Relaxed structures: LiVO2

Films of LiVO2 with (11-20) faces were cut to different thicknesses. Each has the bulk's composition, and bare surfaces. The in-plane lattice was held at the bulk's, and all atoms relaxed.

LiVO2 (R-3m), relaxed in AM05 (SIESTA):
{"group": "R-3m", "cell": {"a": 2.768, "c": 14.957}, "sites": [["Li", "3a", 0, 0, 0], ["O", "6c", 0, 0, 0.2467], ["V", "3b", 0, 0, 0.5]]}

The (11-20) surface of LiVO2 (R-3m), 4.1 Å film, relaxed in PBEsol (VASP):
12
Lattice="5.2131 0.0016 0 -1.467 4.5572 0 0 0 15.7652" pbc="T T F"
O 1.108 1.099 6.476
Li -0.733 2.279 6.532
O 2.638 3.46 6.476
V 2.607 0.001 6.777
Li 0 0 7.883
O 3.608 1.191 7.883
V 1.873 2.279 7.883
O 0.138 3.368 7.883
V 2.607 0.001 8.988
Li -0.733 2.279 9.234
O 1.108 1.099 9.29
O 2.638 3.46 9.29

The (11-20) surface of LiVO2 (R-3m), 4.1 Å film, relaxed in AM05 (SIESTA):
12
Lattice="5.2354 0.0065 0 -1.469 4.5635 0 0 0 15.7652" pbc="T T F"
O 1.122 1.101 6.465
Li -0.734 2.282 6.493
O 2.644 3.469 6.465
V 2.618 0.003 6.775
Li 0 0 7.883
O 3.619 1.196 7.883
V 1.883 2.285 7.883
O 0.147 3.374 7.883
V 2.618 0.003 8.99
O 1.122 1.101 9.3
Li -0.734 2.282 9.273
O 2.644 3.469 9.3

The (11-20) surface of LiVO2 (R-3m), 5.5 Å film, relaxed in PBEsol (VASP):
16
Lattice="5.2131 0.0016 0 -1.467 4.5572 0 0 0 17.1478" pbc="T T F"
O 1.192 1.076 6.485
Li -0.733 2.279 6.515
O 2.554 3.483 6.485
V 2.607 0.001 6.862
Li 0 0 7.746
O 3.592 1.242 7.828
O 0.154 3.317 7.828
V 1.873 2.279 7.998
V 2.607 0.001 9.149
O 0.888 1.039 9.32
O 2.858 3.52 9.32
Li -0.733 2.279 9.402
V 1.873 2.279 10.286
Li 0 0 10.633
O 3.288 1.204 10.662
O 0.458 3.355 10.662

The (11-20) surface of LiVO2 (R-3m), 5.5 Å film, relaxed in AM05 (SIESTA):
16
Lattice="5.2354 0.0065 0 -1.469 4.5635 0 0 0 17.1478" pbc="T T F"
O 1.21 1.078 6.468
Li -0.734 2.282 6.471
O 2.556 3.492 6.468
V 2.618 0.003 6.859
Li 0 0 7.763
O 3.605 1.246 7.826
O 0.161 3.324 7.826
V 1.883 2.285 7.997
V 2.618 0.003 9.15
O 0.896 1.042 9.322
O 2.871 3.528 9.322
Li -0.734 2.282 9.384
V 1.883 2.285 10.288
Li 0 0 10.677
O 3.29 1.211 10.68
O 0.476 3.359 10.68

The (11-20) surface of LiVO2 (R-3m), 6.9 Å film, relaxed in PBEsol (VASP):
20
Lattice="5.2131 0.0016 0 -1.467 4.5572 0 0 0 18.5303" pbc="T T F"
O 1.062 1.096 6.457
O 2.684 3.462 6.457
Li -0.733 2.279 6.551
V 2.607 0.001 6.816
V 1.873 2.279 7.692
Li 0 0 7.807
O 3.582 1.177 7.876
O 0.164 3.382 7.876
V 2.607 0.001 9.265
O 1.079 1.197 9.265
Li -0.733 2.279 9.265
O 2.667 3.362 9.265
Li 0 0 10.724
O 3.582 1.177 10.655
O 0.164 3.382 10.655
V 1.873 2.279 10.838
V 2.607 0.001 11.714
Li -0.733 2.279 11.979
O 1.062 1.096 12.073
O 2.684 3.462 12.073

The (11-20) surface of LiVO2 (R-3m), 6.9 Å film, relaxed in AM05 (SIESTA):
20
Lattice="5.2354 0.0065 0 -1.469 4.5635 0 0 0 18.5303" pbc="T T F"
O 1.079 1.099 6.446
O 2.687 3.471 6.446
Li -0.734 2.282 6.513
V 2.618 0.003 6.813
V 1.883 2.285 7.69
Li 0 0 7.829
O 3.594 1.182 7.873
O 0.172 3.388 7.873
V 2.618 0.003 9.265
O 1.084 1.199 9.265
Li -0.734 2.282 9.265
O 2.683 3.371 9.265
Li 0 0 10.701
O 3.594 1.182 10.658
O 0.172 3.388 10.658
V 1.883 2.285 10.84
V 2.618 0.003 11.718
Li -0.734 2.282 12.017
O 1.079 1.099 12.084
O 2.687 3.471 12.084

The (11-20) surface of LiVO2 (R-3m), 8.3 Å film, relaxed in PBEsol (VASP):
24
Lattice="5.2131 0.0016 0 -1.467 4.5572 0 0 0 19.9129" pbc="T T F"
O 1.102 1.102 6.47
Li -0.733 2.279 6.527
O 2.644 3.457 6.47
V 2.607 0.001 6.803
Li 0 0 7.754
O 3.616 1.188 7.823
V 1.873 2.279 7.801
O 0.131 3.37 7.823
V 2.607 0.001 9.084
O 1.057 1.187 9.294
Li -0.733 2.279 9.327
O 2.689 3.371 9.294
Li 0 0 10.586
O 3.423 1.093 10.619
O 0.323 3.466 10.619
V 1.873 2.279 10.829
V 2.607 0.001 12.112
O 0.864 1.092 12.09
O 2.882 3.467 12.09
Li -0.733 2.279 12.159
V 1.873 2.279 13.11
Li 0 0 13.386
O 3.378 1.178 13.443
O 0.368 3.38 13.443

The (11-20) surface of LiVO2 (R-3m), 8.3 Å film, relaxed in AM05 (SIESTA):
24
Lattice="5.2354 0.0065 0 -1.469 4.5635 0 0 0 19.9129" pbc="T T F"
O 1.118 1.105 6.457
Li -0.734 2.282 6.487
O 2.649 3.465 6.457
V 2.618 0.003 6.799
Li 0 0 7.78
O 3.627 1.194 7.818
V 1.883 2.285 7.797
O 0.14 3.376 7.818
V 2.618 0.003 9.084
O 1.063 1.19 9.29
Li -0.734 2.282 9.32
O 2.704 3.38 9.29
Li 0 0 10.593
O 3.438 1.098 10.623
O 0.328 3.472 10.623
V 1.883 2.285 10.829
V 2.618 0.003 12.116
O 0.874 1.094 12.095
Li -0.734 2.282 12.133
O 2.892 3.476 12.095
V 1.883 2.285 13.114
Li 0 0 13.426
O 3.383 1.183 13.455
O 0.383 3.387 13.455
